Relaxed structures: PtCu3

Films of PtCu3 with (111) faces were cut to different thicknesses. Each has the bulk's composition, and bare surfaces. The in-plane lattice was held at the bulk's, and all atoms relaxed.

PtCu3 (Pm-3m), relaxed in AM05 (SIESTA):
{"group": "Pm-3m", "cell": {"a": 3.659}, "sites": [["Cu", "3c", 0, 0.5, 0.5], ["Pt", "1a", 0, 0, 0]]}

The (111) surface of PtCu3 (Pm-3m), 4.2 Å film, relaxed in r2SCAN (VASP):
8
Lattice="5.2152 0 0 -2.6076 4.5165 0 0 0 15.1181" pbc="T T F"
Cu 0 1.463 6.49
Cu -1.34 3.785 6.49
Cu 1.34 3.785 6.49
Pt 2.608 1.505 6.582
Pt 0 3.011 8.536
Cu 1.267 0.732 8.628
Cu 3.948 0.732 8.628
Cu 2.608 3.053 8.628

The (111) surface of PtCu3 (Pm-3m), 4.2 Å film, relaxed in AM05 (SIESTA):
8
Lattice="5.1746 0 0 -2.5873 4.4813 0 0 0 15.1181" pbc="T T F"
Cu 0 1.458 6.486
Cu -1.325 3.752 6.486
Cu 1.325 3.752 6.486
Pt 2.587 1.494 6.598
Pt 0 2.988 8.52
Cu 1.263 0.729 8.632
Cu 3.912 0.729 8.632
Cu 2.587 3.023 8.632

The (111) surface of PtCu3 (Pm-3m), 6.4 Å film, relaxed in r2SCAN (VASP):
12
Lattice="5.2152 0 0 -2.6076 4.5165 0 0 0 17.2361" pbc="T T F"
Cu 0 1.478 6.504
Pt 2.608 1.505 6.529
Cu -1.328 3.778 6.504
Cu 1.328 3.778 6.504
Cu 1.304 0.753 8.618
Cu 3.911 0.753 8.618
Pt 0 3.011 8.618
Cu 2.608 3.011 8.618
Pt 0 0 10.708
Cu 2.608 0.028 10.732
Cu 1.328 2.244 10.732
Cu 3.887 2.244 10.732

The (111) surface of PtCu3 (Pm-3m), 6.4 Å film, relaxed in AM05 (SIESTA):
12
Lattice="5.1746 0 0 -2.5873 4.4813 0 0 0 17.2361" pbc="T T F"
Cu 0 1.471 6.522
Pt 2.587 1.494 6.545
Cu -1.313 3.746 6.522
Cu 1.313 3.746 6.522
Cu 1.294 0.747 8.618
Cu 3.881 0.747 8.618
Pt 0 2.988 8.618
Cu 2.587 2.988 8.618
Pt 0 0 10.691
Cu 2.587 0.023 10.714
Cu 1.313 2.229 10.714
Cu 3.861 2.229 10.714

The (111) surface of PtCu3 (Pm-3m), 8.5 Å film, relaxed in r2SCAN (VASP):
16
Lattice="5.2152 0 0 -2.6076 4.5165 0 0 0 19.3542" pbc="T T F"
Cu 0 1.479 6.495
Pt 2.608 1.505 6.53
Cu -1.327 3.777 6.495
Cu 1.327 3.777 6.495
Cu 1.298 0.749 8.618
Cu 3.917 0.749 8.618
Pt 0 3.011 8.612
Cu 2.608 3.018 8.618
Pt 0 0 10.742
Cu -1.298 2.262 10.736
Cu 1.298 2.262 10.736
Cu 0 4.51 10.736
Pt 2.608 1.505 12.824
Cu 0 1.532 12.859
Cu -1.28 3.75 12.859
Cu 1.28 3.75 12.859

The (111) surface of PtCu3 (Pm-3m), 8.5 Å film, relaxed in AM05 (SIESTA):
16
Lattice="5.1746 0 0 -2.5873 4.4813 0 0 0 19.3542" pbc="T T F"
Cu 0 1.472 6.526
Cu -1.312 3.745 6.526
Cu 1.312 3.745 6.526
Pt 2.587 1.494 6.554
Cu 1.288 0.744 8.627
Cu 3.886 0.744 8.627
Pt 0 2.988 8.624
Cu 2.587 2.994 8.627
Pt 0 0 10.73
Cu -1.288 2.244 10.727
Cu 1.288 2.244 10.727
Cu 0 4.475 10.727
Cu 0 1.516 12.828
Pt 2.587 1.494 12.8
Cu -1.275 3.724 12.828
Cu 1.275 3.724 12.828

The (111) surface of PtCu3 (Pm-3m), 10.6 Å film, relaxed in r2SCAN (VASP):
20
Lattice="5.2152 0 0 -2.6076 4.5165 0 0 0 21.4722" pbc="T T F"
Cu 0 1.479 6.495
Pt 2.608 1.505 6.513
Cu -1.326 3.777 6.495
Cu 1.326 3.777 6.495
Cu 1.3 0.75 8.608
Cu 3.915 0.75 8.608
Pt 0 3.011 8.611
Cu 2.608 3.015 8.608
Pt 0 0 10.736
Cu 2.608 0 10.736
Cu -1.304 2.258 10.736
Cu 1.304 2.258 10.736
Cu 0 1.501 12.864
Pt 2.608 1.505 12.861
Cu -1.308 3.766 12.864
Cu 1.308 3.766 12.864
Cu 1.281 0.74 14.977
Cu 3.934 0.74 14.977
Pt 0 3.011 14.959
Cu 2.608 3.037 14.977

The (111) surface of PtCu3 (Pm-3m), 10.6 Å film, relaxed in AM05 (SIESTA):
20
Lattice="5.1746 0 0 -2.5873 4.4813 0 0 0 21.4722" pbc="T T F"
Cu 0 1.472 6.535
Cu -1.313 3.745 6.535
Cu 1.313 3.745 6.535
Pt 2.587 1.494 6.551
Cu 1.29 0.745 8.631
Cu 3.884 0.745 8.631
Pt 0 2.988 8.632
Cu 2.587 2.991 8.631
Pt 0 0 10.736
Cu 2.587 0 10.736
Cu -1.294 2.241 10.736
Cu 1.294 2.241 10.736
Cu 0 1.49 12.842
Pt 2.587 1.494 12.841
Cu -1.297 3.736 12.842
Cu 1.297 3.736 12.842
Cu 1.275 0.736 14.937
Cu 3.9 0.736 14.937
Pt 0 2.988 14.921
Cu 2.587 3.009 14.937
